Relaxed structures: BaCu2Al3

In BaCu2Al3, every Cu atom was replaced by Zn, Pd or Au. Each began in the structure of BaCu2Al3, and the atoms and the lattice relaxed within its symmetry.

BaCu2Al3 (P6/mmm), relaxed in BLYP (Quantum ESPRESSO):
{"group": "P6/mmm", "cell": {"a": 5.859, "c": 4.163}, "sites": [["Al", "3g", 0, 0.5, 0.5], ["Ba", "1a", 0, 0, 0], ["Cu", "2c", "1/3", "2/3", 0]]}

BaCu2Al3 (P6/mmm), relaxed in LDA (SIESTA):
{"group": "P6/mmm", "cell": {"a": 5.569, "c": 4.037}, "sites": [["Al", "3g", 0, 0.5, 0.5], ["Ba", "1a", 0, 0, 0], ["Cu", "2c", "1/3", "2/3", 0]]}

BaZn2Al3 (P6/mmm), relaxed in PBEsol (our DFT code):
{"group": "P6/mmm", "cell": {"a": 5.773, "c": 4.211}, "sites": [["Al", "3g", 0, 0.5, 0.5], ["Ba", "1a", 0, 0, 0], ["Zn", "2c", "1/3", "2/3", 0]]}

BaZn2Al3 (P6/mmm), relaxed in BLYP (Quantum ESPRESSO):
{"group": "P6/mmm", "cell": {"a": 6.021, "c": 4.33}, "sites": [["Al", "3g", 0, 0.5, 0.5], ["Ba", "1a", 0, 0, 0], ["Zn", "2c", "1/3", "2/3", 0]]}

BaZn2Al3 (P6/mmm), relaxed in LDA (SIESTA):
{"group": "P6/mmm", "cell": {"a": 5.732, "c": 4.119}, "sites": [["Al", "3g", 0, 0.5, 0.5], ["Ba", "1a", 0, 0, 0], ["Zn", "2c", "1/3", "2/3", 0]]}

BaPd2Al3 (P6/mmm), relaxed in BLYP (Quantum ESPRESSO) (doubtful: it relaxed to a cell whose proportions differ from the given one's by over 8%):
{"group": "P6/mmm", "cell": {"a": 6.147, "c": 3.97}, "sites": [["Al", "3g", 0, 0.5, 0.5], ["Ba", "1a", 0, 0, 0], ["Pd", "2c", "1/3", "2/3", 0]]}

BaPd2Al3 (P6/mmm), relaxed in LDA (SIESTA):
{"group": "P6/mmm", "cell": {"a": 5.708, "c": 4.067}, "sites": [["Al", "3g", 0, 0.5, 0.5], ["Ba", "1a", 0, 0, 0], ["Pd", "2c", "1/3", "2/3", 0]]}

BaAu2Al3 (P6/mmm), relaxed in PBEsol (our DFT code):
{"group": "P6/mmm", "cell": {"a": 5.819, "c": 4.237}, "sites": [["Al", "3g", 0, 0.5, 0.5], ["Au", "2c", "1/3", "2/3", 0], ["Ba", "1a", 0, 0, 0]]}

BaAu2Al3 (P6/mmm), relaxed in BLYP (Quantum ESPRESSO):
{"group": "P6/mmm", "cell": {"a": 6.099, "c": 4.298}, "sites": [["Al", "3g", 0, 0.5, 0.5], ["Au", "2c", "1/3", "2/3", 0], ["Ba", "1a", 0, 0, 0]]}

BaAu2Al3 (P6/mmm), relaxed in LDA (SIESTA):
{"group": "P6/mmm", "cell": {"a": 5.753, "c": 4.208}, "sites": [["Al", "3g", 0, 0.5, 0.5], ["Au", "2c", "1/3", "2/3", 0], ["Ba", "1a", 0, 0, 0]]}

BaPd2Al3 (P6/mmm), held on the lattice of BaCu2Al3, relaxed in r2SCAN (our DFT code):
{"group": "P6/mmm", "cell": {"a": 5.674, "c": 4.126}, "sites": [["Al", "3g", 0, 0.5, 0.5], ["Ba", "1a", 0, 0, 0], ["Pd", "2c", "1/3", "2/3", 0]]}

BaPd2Al3 (P6/mmm), held on the lattice of BaCu2Al3, relaxed in PBEsol (our DFT code):
{"group": "P6/mmm", "cell": {"a": 5.634, "c": 4.084}, "sites": [["Al", "3g", 0, 0.5, 0.5], ["Ba", "1a", 0, 0, 0], ["Pd", "2c", "1/3", "2/3", 0]]}

BaPd2Al3 (P6/mmm), held on the lattice of BaCu2Al3, relaxed in BLYP (Quantum ESPRESSO):
{"group": "P6/mmm", "cell": {"a": 5.859, "c": 4.163}, "sites": [["Al", "3g", 0, 0.5, 0.5], ["Ba", "1a", 0, 0, 0], ["Pd", "2c", "1/3", "2/3", 0]]}

BaPd2Al3 (P6/mmm), held on the lattice of BaCu2Al3, relaxed in LDA (SIESTA):
{"group": "P6/mmm", "cell": {"a": 5.569, "c": 4.037}, "sites": [["Al", "3g", 0, 0.5, 0.5], ["Ba", "1a", 0, 0, 0], ["Pd", "2c", "1/3", "2/3", 0]]}
